Trigonal PbGe9 from first principles

This crystal was built from SnGe9 (R3m; itself made from Ge by substitution) by replacing Sn by Pb.

The geometry is from PBEsol (our DFT code, 420 eV cutoff) under symmetry constraints. Values from the machine-learned potential SevenNet-0 and PBE (VASP) follow a separate relaxation.

Computing times, on virtual CPUs of a shared Intel Xeon (Granite Rapids) server
Method | k-points | One run
PBEsol (our DFT code) | 9×9×9 | 5.3 min on 2 CPUs
PBE (VASP) | 9×9×9 | not given
r2SCAN (VASP) | 9×9×9 | not given
SevenNet-0 | n/a | under 1 s on 1 CPU
One run is the wall time to compute the 10-atom cell from scratch, at fixed geometry with those k-points, plus any analysis of its bands, orbitals and charges, which differs between methods.

The density of states is a broadened average over interpolated bands, and can be 20% or more from the value at the Fermi level itself.

data_PbGe9
_symmetry_space_group_name_H-M 'R3m'
_symmetry_Int_Tables_number 160
_cell_length_a 4.091
_cell_length_b 4.091
_cell_length_c 50.784
_cell_angle_alpha 90
_cell_angle_beta 90
_cell_angle_gamma 120
loop_
_atom_site_label
_atom_site_fract_x
_atom_site_fract_y
_atom_site_fract_z
Ge1 0 0 0.9963
Ge2 0 0 0.3451
Ge3 0 0 0.7556
Ge4 0 0 0.8037
Ge5 0 0 0.1527
Ge6 0 0 0.2013
Ge7 0 0 0.5502
Ge8 0 0 0.5988
Ge9 0 0 0.9476
Pb1 0 0 0.3988

At 0 K, SevenNet-0 finds a vibration that is very soft or unstable. In PBEsol it is unstable against its elements.

Property | PBEsol | SevenNet-0 | PBE
Formation energy (eV/atom) | 0.092 | 0.066 | 0.085
Volume per atom (Å³) | 24.54 | 25.79 | 26.00
Bulk modulus (GPa) | n/a | 40 | n/a
Density of states at E_F (states/eV per atom) | 0.09 | n/a | 0.10

It has no band gap in PBEsol, and the states at the Fermi level are mainly Ge p and Ge s.